Relaxed structures: Nb3Ru4In

In Nb3Ru4In, every In atom was replaced by Al or Sn. Each began in the structure of Nb3Ru4In, and the atoms and the lattice relaxed within its symmetry.

Nb3Ru4In (R-3m), relaxed in PBEsol (our DFT code):
{"group": "R-3m", "cell": {"a": 4.445, "c": 21.868}, "sites": [["In", "3b", 0, 0, 0.5], ["Nb", "3a", 0, 0, 0], ["Nb", "6c", 0, 0, 0.249], ["Ru", "6c", 0, 0, 0.1212], ["Ru", "6c", 0, 0, 0.3717]]}

Nb3Ru4In (R-3m), relaxed in vdW-DF3-opt2 (Quantum ESPRESSO):
{"group": "R-3m", "cell": {"a": 4.472, "c": 21.997}, "sites": [["In", "3b", 0, 0, 0.5], ["Nb", "3a", 0, 0, 0], ["Nb", "6c", 0, 0, 0.2488], ["Ru", "6c", 0, 0, 0.1207], ["Ru", "6c", 0, 0, 0.3711]]}

Nb3Ru4In (R-3m), relaxed in HSE03 (our DFT code):
{"group": "R-3m", "cell": {"a": 4.448, "c": 21.936}, "sites": [["In", "3b", 0, 0, 0.5], ["Nb", "3a", 0, 0, 0], ["Nb", "6c", 0, 0, 0.25], ["Ru", "6c", 0, 0, 0.1216], ["Ru", "6c", 0, 0, 0.3725]]}

Nb3Ru4Al (R-3m), relaxed in r2SCAN (our DFT code):
{"group": "R-3m", "cell": {"a": 4.385, "c": 21.828}, "sites": [["Al", "3b", 0, 0, 0.5], ["Nb", "3a", 0, 0, 0], ["Nb", "6c", 0, 0, 0.2482], ["Ru", "6c", 0, 0, 0.1263], ["Ru", "6c", 0, 0, 0.3784]]}

Nb3Ru4Al (R-3m), relaxed in HSE06 (our DFT code):
{"group": "R-3m", "cell": {"a": 4.364, "c": 21.689}, "sites": [["Al", "3b", 0, 0, 0.5], ["Nb", "3a", 0, 0, 0], ["Nb", "6c", 0, 0, 0.2487], ["Ru", "6c", 0, 0, 0.1263], ["Ru", "6c", 0, 0, 0.3781]]}

Nb3Ru4Sn (R-3m), unstable to distortion according to a learned potential, relaxed in vdW-DF3-opt2 (Quantum ESPRESSO):
{"group": "R-3m", "cell": {"a": 4.446, "c": 22.265}, "sites": [["Nb", "3a", 0, 0, 0], ["Nb", "6c", 0, 0, 0.2528], ["Ru", "6c", 0, 0, 0.1237], ["Ru", "6c", 0, 0, 0.3774], ["Sn", "3b", 0, 0, 0.5]]}

Nb3Ru4Sn (R-3m), unstable to distortion according to a learned potential, relaxed in r2SCAN (our DFT code):
{"group": "R-3m", "cell": {"a": 4.436, "c": 22.355}, "sites": [["Nb", "3a", 0, 0, 0], ["Nb", "6c", 0, 0, 0.2524], ["Ru", "6c", 0, 0, 0.1242], ["Ru", "6c", 0, 0, 0.3787], ["Sn", "3b", 0, 0, 0.5]]}

Nb3Ru4Sn (R-3m), unstable to distortion according to a learned potential, relaxed in HSE03 (our DFT code):
{"group": "R-3m", "cell": {"a": 4.413, "c": 22.269}, "sites": [["Nb", "3a", 0, 0, 0], ["Nb", "6c", 0, 0, 0.2527], ["Ru", "6c", 0, 0, 0.1243], ["Ru", "6c", 0, 0, 0.3789], ["Sn", "3b", 0, 0, 0.5]]}

Nb3Ru4Sn (R-3m), unstable to distortion according to a learned potential, relaxed in HSE06 (our DFT code):
{"group": "R-3m", "cell": {"a": 4.405, "c": 22.314}, "sites": [["Nb", "3a", 0, 0, 0], ["Nb", "6c", 0, 0, 0.2525], ["Ru", "6c", 0, 0, 0.1245], ["Ru", "6c", 0, 0, 0.3794], ["Sn", "3b", 0, 0, 0.5]]}

Nb3Ru4Al (R-3m), held on the lattice of Nb3Ru4In, relaxed in PBEsol (our DFT code):
{"group": "R-3m", "cell": {"a": 4.445, "c": 21.868}, "sites": [["Al", "3b", 0, 0, 0.5], ["Nb", "3a", 0, 0, 0], ["Nb", "6c", 0, 0, 0.2484], ["Ru", "6c", 0, 0, 0.1259], ["Ru", "6c", 0, 0, 0.3777]]}

Nb3Ru4Al (R-3m), held on the lattice of Nb3Ru4In, relaxed in r2SCAN (our DFT code):
{"group": "R-3m", "cell": {"a": 4.472, "c": 22.004}, "sites": [["Al", "3b", 0, 0, 0.5], ["Nb", "3a", 0, 0, 0], ["Nb", "6c", 0, 0, 0.2481], ["Ru", "6c", 0, 0, 0.126], ["Ru", "6c", 0, 0, 0.3779]]}

Nb3Ru4Al (R-3m), held on the lattice of Nb3Ru4In, relaxed in HSE06 (our DFT code):
{"group": "R-3m", "cell": {"a": 4.442, "c": 21.929}, "sites": [["Al", "3b", 0, 0, 0.5], ["Nb", "3a", 0, 0, 0], ["Nb", "6c", 0, 0, 0.2487], ["Ru", "6c", 0, 0, 0.1261], ["Ru", "6c", 0, 0, 0.3779]]}
